Relaxed structures: CrPt2Al

One point defect at a time was put into CrPt2Al: Cr-on-Al antisite; Pt vacancy; Cr-on-Pt antisite. The perfect cell has 32 atoms. Its lattice was held, and the atoms relaxed.

CrPt2Al (P4/mmm), spin-polarized, relaxed in r2SCAN:
{"group": "P4/mmm", "cell": {"a": 4.022, "c": 3.602}, "sites": [["Al", "1c", 0.5, 0.5, 0], ["Cr", "1a", 0, 0, 0], ["Pt", "2e", 0, 0.5, 0.5]]}

A neutral Cr-on-Al antisite in CrPt2Al (P4/mmm), 32-atom cell, spin-polarized, relaxed in r2SCAN:
{"group": "I4/mmm", "cell": {"a": 8.043, "c": 14.41}, "sites": [["Al", "2a", 0, 0, 0], ["Al", "4c", 0, 0.5, 0], ["Al", "4d", 0, 0.5, 0.25], ["Al", "4e", 0, 0, 0.2512], ["Cr", "2b", 0, 0, 0.5], ["Cr", "8f", 0.25, 0.25, 0.25], ["Cr", "8h", 0.2492, 0.2492, 0], ["Pt", "16n", 0, 0.2499, 0.1256], ["Pt", "16n", 0, 0.2509, 0.374]]}

A neutral Cr-on-Al antisite in CrPt2Al (P4/mmm), 32-atom cell, spin-polarized, relaxed in PBEsol (doubtful):
{"group": "I4/mmm", "cell": {"a": 7.921, "c": 14.51}, "sites": [["Al", "2a", 0, 0, 0], ["Al", "4c", 0, 0.5, 0], ["Al", "4d", 0, 0.5, 0.25], ["Al", "4e", 0, 0, 0.2481], ["Cr", "2b", 0, 0, 0.5], ["Cr", "8f", 0.25, 0.25, 0.25], ["Cr", "8h", 0.2415, 0.2415, 0.5], ["Pt", "16n", 0, 0.2481, 0.3727], ["Pt", "16n", 0, 0.25, 0.1233]]}

A neutral Pt vacancy in CrPt2Al (P4/mmm), 32-atom cell, spin-polarized, relaxed in r2SCAN:
{"group": "Immm", "cell": {"a": 8.043, "b": 8.043, "c": 14.41}, "sites": [["Al", "8l", 0, 0.2512, 0.3751], ["Al", "8l", 0, 0.2526, 0.1245], ["Cr", "8m", 0.2421, 0, 0.1204], ["Cr", "8m", 0.2489, 0, 0.3741], ["Pt", "2b", 0, 0.5, 0.5], ["Pt", "2c", 0, 0, 0.5], ["Pt", "2d", 0, 0.5, 0], ["Pt", "4i", 0, 0, 0.247], ["Pt", "4j", 0, 0.5, 0.2514], ["Pt", "8k", 0.25, 0.25, 0.25], ["Pt", "8n", 0.2455, 0.2501, 0]]}

A neutral Pt vacancy in CrPt2Al (P4/mmm), 32-atom cell, spin-polarized, relaxed in PBEsol:
{"group": "Immm", "cell": {"a": 7.921, "b": 7.921, "c": 14.51}, "sites": [["Al", "8l", 0, 0.25, 0.3746], ["Al", "8l", 0, 0.2505, 0.1231], ["Cr", "8m", 0.2429, 0, 0.12], ["Cr", "8m", 0.2493, 0, 0.374], ["Pt", "2b", 0, 0.5, 0.5], ["Pt", "2c", 0, 0, 0.5], ["Pt", "2d", 0, 0.5, 0], ["Pt", "4i", 0, 0, 0.2467], ["Pt", "4j", 0, 0.5, 0.2516], ["Pt", "8k", 0.25, 0.25, 0.25], ["Pt", "8n", 0.2475, 0.2499, 0]]}

A neutral Cr-on-Pt antisite in CrPt2Al (P4/mmm), 32-atom cell, spin-polarized, relaxed in r2SCAN:
{"group": "Immm", "cell": {"a": 8.043, "b": 8.043, "c": 14.41}, "sites": [["Al", "8l", 0, 0.2475, 0.3763], ["Al", "8l", 0, 0.2536, 0.127], ["Cr", "2a", 0, 0, 0], ["Cr", "8m", 0.2471, 0.5, 0.3737], ["Cr", "8m", 0.2475, 0, 0.3756], ["Pt", "2b", 0, 0.5, 0.5], ["Pt", "2c", 0, 0, 0.5], ["Pt", "2d", 0, 0.5, 0], ["Pt", "4i", 0, 0, 0.2467], ["Pt", "4j", 0, 0.5, 0.2485], ["Pt", "8k", 0.25, 0.25, 0.25], ["Pt", "8n", 0.2436, 0.2452, 0]]}

A neutral Cr-on-Pt antisite in CrPt2Al (P4/mmm), 32-atom cell, spin-polarized, relaxed in PBEsol (doubtful):
{"group": "Immm", "cell": {"a": 7.921, "b": 7.921, "c": 14.51}, "sites": [["Al", "8l", 0, 0.2517, 0.3762], ["Al", "8l", 0, 0.2555, 0.1272], ["Cr", "2a", 0, 0, 0], ["Cr", "8m", 0.2374, 0, 0.1209], ["Cr", "8m", 0.2481, 0, 0.375], ["Pt", "2b", 0, 0.5, 0.5], ["Pt", "2c", 0, 0, 0.5], ["Pt", "2d", 0, 0.5, 0], ["Pt", "4i", 0, 0, 0.2498], ["Pt", "4j", 0, 0.5, 0.2522], ["Pt", "8k", 0.25, 0.25, 0.25], ["Pt", "8n", 0.2449, 0.25, 0]]}
